Magnetic moments of Ti5V2Ag21 (P-3m1)

The starting structure is that of TiPt3 (P-3m1), with the Ti on one of its sites replaced by V, and Pt replaced by Ag.

VASP relaxed the atoms and the lattice in PBE, with PBE PAW potentials (Ti_pv, V_pv, Ag), a 520 eV cutoff, Gaussian smearing of 0.1 eV and 5×5×2 k-points along the computed cell's own vectors. The spins are collinear and spin–orbit coupling is left out, so no moment has an orbital part. An atom's moment is the part within a sphere round it, so the atoms' moments needn't add up to the cell's. In a test, such moments on V to Ni lay typically 0.2 to 0.4 μB from measured ordered moments. In a test, a search of spin orders like the one below ended with antiparallel spins for three in four known antiferromagnets, and with parallel ones for seven in eight ferromagnets.

Computing times, on virtual CPUs of a shared Intel Xeon server
Method | k-points | Work | Runs | Total CPU time
PBE (VASP) | 5×5×2 | 1 cell of 28 atoms, relaxed | 3 | 6.7 h
A total includes any relaxation, mostly from another method's geometry, and further runs for band edges, spin states, other properties or references, whose cells and meshes can differ.

The PBE formation energy is against the pure elements, each relaxed by the same method, and has no fitted corrections. In a test on known compounds, such values lay typically 0.05 eV per atom from measured enthalpies, and over 0.18 in one case of ten.

The crystal is trigonal (P-3m1). Its 28-atom cell in JSON:
{"lattice_angstrom": [[5.8959, 0.0, 0.0], [-2.948, 5.106, 0.0], [0.0, 0.0, 16.5139]], "species": ["Ti", "Ti", "Ti", "Ti", "Ti", "V", "V", "Ag", "Ag", "Ag", "Ag", "Ag", "Ag", "Ag", "Ag", "Ag", "Ag", "Ag", "Ag", "Ag", "Ag", "Ag", "Ag", "Ag", "Ag", "Ag", "Ag", "Ag"], "fractional": [[0.6667, 0.3333, 0.8591], [0.3333, 0.6667, 0.1409], [0.6667, 0.3333, 0.4315], [0.0, 0.0, 0.0], [0.3333, 0.6667, 0.5685], [0.0, 0.0, 0.719], [0.0, 0.0, 0.281], [0.8346, 0.6692, 0.5718], [0.3308, 0.1654, 0.5718], [0.165, 0.33, 0.859], [0.1654, 0.3308, 0.4282], [0.1654, 0.8346, 0.4282], [0.4997, 0.9994, 0.7141], [0.6692, 0.8346, 0.4282], [0.165, 0.835, 0.859], [0.67, 0.835, 0.859], [0.835, 0.165, 0.141], [0.8346, 0.1654, 0.5718], [0.4997, 0.5003, 0.7141], [0.33, 0.165, 0.141], [0.835, 0.67, 0.141], [0.5003, 0.4997, 0.2859], [0.5003, 0.0006, 0.2859], [0.5, 0.0, 0.0], [0.9994, 0.4997, 0.2859], [0.0006, 0.5003, 0.7141], [0.5, 0.5, 0.0], [0.0, 0.5, 0.0]]}

Spin moments in μB, in the same order of atoms:
PBE: 0.02 0.02 −0.10 0.20 −0.10 2.64 2.64 0.02 0.02 0.02 0.02 0.02 0.05 0.02 0.02 0.02 0.02 0.02 0.05 0.02 0.02 0.05 0.05 0.02 0.05 0.05 0.02 0.02

Property | Method and value
Net spin moment of the 28-atom cell | PBE gives 7.06 μB
Formation energy | PBE gives 0.254 eV/atom
Volume | PBE gives 17.76 Å³ per atom

In PBE the state given has parallel spins, and no gap or one of under 0.1 eV. Its spins started with sizes of 2.5 μB on V. The crystal was first relaxed from a start with parallel spins, and one other pattern of signs was then tried at that geometry. The first state is the one given. The other had antiparallel spins that cancel, and lay 36 meV per atom of V above it. An order that wasn't tried may lie lower. The relaxation kept the symmetry of the atoms and their starting spins. Any distortions of under 0.02 Å were then averaged out.

As the formation energy is positive, the crystal is unstable against its elements in this method.